Crystal record: Pb2GeSi5 (Cmm2)

Pb2GeSi5 was built from Sn2GeSi5 (Cmm2; itself made from GeSi7 by substitution) by replacing Sn by Pb.

r2SCAN: meta-GGA DFT (VASP), gave the structure
PBE: plane-wave DFT (VASP), relaxed for itself
PET-OMat-S: machine-learned potential, relaxed for itself
LAK: meta-GGA DFT (VASP), relaxed for itself

Computing times, on virtual CPUs of a shared server
Method | k-points | One run
r2SCAN (VASP) | 6×6×6 | not given
r2SCAN (GPAW) | 6×6×6 | 4.1 min on 8 CPUs
PBE (VASP) | 6×6×6 | not given
LAK (VASP) | 6×6×6 | not given
PET-OMat-S | n/a | under 1 s on 1 CPU
One run is the wall time to compute the 8-atom cell from scratch, at fixed geometry with those k-points, plus any analysis of its bands, orbitals and charges, which differs between methods.

The density of states is a broadened average over interpolated bands, and can be 20% or more from the value at the Fermi level itself.

data_Pb2GeSi5
_symmetry_space_group_name_H-M 'Cmm2'
_symmetry_Int_Tables_number 35
_cell_length_a 8.16
_cell_length_b 8.195
_cell_length_c 5.907
_cell_angle_alpha 90
_cell_angle_beta 90
_cell_angle_gamma 90
loop_
_atom_site_label
_atom_site_fract_x
_atom_site_fract_y
_atom_site_fract_z
Si1 0.25 0.25 0.5316
Si2 0 0.5 0.9672
Si3 0 0.2526 0.7477
Ge1 0 0 0.9681
Pb1 0.2528 0 0.253

At 0 K, PET-OMat-S finds no imaginary vibration in a supercell of 64 atoms. In r2SCAN it is unstable against its elements.

Property | Method and value
Formation energy (eV/atom) | r2SCAN gives 0.266, PBE gives 0.287, PET-OMat-S gives 0.288
Volume per atom (Å³) | r2SCAN gives 24.69, PBE gives 25.41, PET-OMat-S gives 25.46, LAK gives 25.78
Bulk modulus (GPa) | PET-OMat-S gives 56
Density of states at E_F (states/eV per atom) | r2SCAN gives 0.04, PBE gives 0.07, LAK gives 0.02

It has no band gap in r2SCAN.